Hexagonal CaCu2Al3 from first principles

This crystal was modelled from CaCu2Zn3 (P6/mmm) by replacing Zn by Al.

Method
The geometry is from r2SCAN (our DFT code, 500 eV cutoff) under symmetry constraints. Values from PBEsol (our DFT code) follow a separate relaxation.

Computing times, on virtual CPUs of a shared AMD EPYC server
Method | k-points | One run
r2SCAN (our DFT code) | 9×9×10 | 35 s on 1 CPU
PBEsol (our DFT code) | 9×9×10 | 20 s on 1 CPU
r2SCAN+SOC (our DFT code) | 9×9×10 | 1.8 min on 4 CPUs
HSE06 (our DFT code) | 7×7×8 | 35 s on 4 CPUs
HISS (our DFT code) | 7×7×8 | 38 s on 4 CPUs
One run is the wall time to compute the 6-atom cell from scratch, at fixed geometry with those k-points, plus any analysis of its bands, orbitals and charges, which differs between methods.

The plasma energy is the unscreened one, from the bands' slopes on the Fermi surface, which was sampled on a fine grid of its own, and not on the k-mesh. It is not the plasmon's energy, which is shifted by transitions between bands. Among metals that have been measured, Drude fits to optical data mostly come within 10% of such values for simple and noble metals. They are up to about 40% lower for transition metals and their compounds, and lower still for strongly correlated ones. The mean over directions is a root mean square. The resistivity is only the part that phonons cause in a perfect, ordered crystal, by the Boltzmann equation with harmonic phonons and no thermal expansion. In tests, half of 74 compounds measured 1.1 to 2 times r2SCAN's value, or 1.2 to 2.1 times PBEsol's, in part from their defects. A quarter measured more, carbides often several times as much, and a few about a third less than was computed. The mean over directions is the inverse of the mean conductivity, and is near a polycrystal's value.

Properties
Property | r2SCAN | PBEsol
Formation energy (eV/atom) | −0.361 | −0.328
Volume per atom (Å³) | 16.93 | 16.73
Resistivity from phonons at 300 K (mean over directions), in μΩ cm | 8.75 | 9.18
Drude plasma energy (mean over directions), in eV | 5.54 | 5.45

It has no band gap in r2SCAN. It has none in HSE06 or HISS either. GAM in the program VASP disagrees on the formation energy, giving −0.025 eV/atom. Local-orbital vdW-DF2 in the program SIESTA disagrees on the volume per atom, giving 18.39 Å³.

Stability
At 0 K, r2SCAN finds no imaginary vibration in a supercell of 72 atoms.

Structure
{"space_group": "P6/mmm (No. 191)", "abc_angstrom": [5.379, 5.379, 4.053], "angles": [90, 90, 120], "sites": [["Ca", "1a", 0, 0, 0], ["Cu", "2c", 0.3333, 0.6667, 0], ["Al", "3g", 0, 0.5, 0.5]]}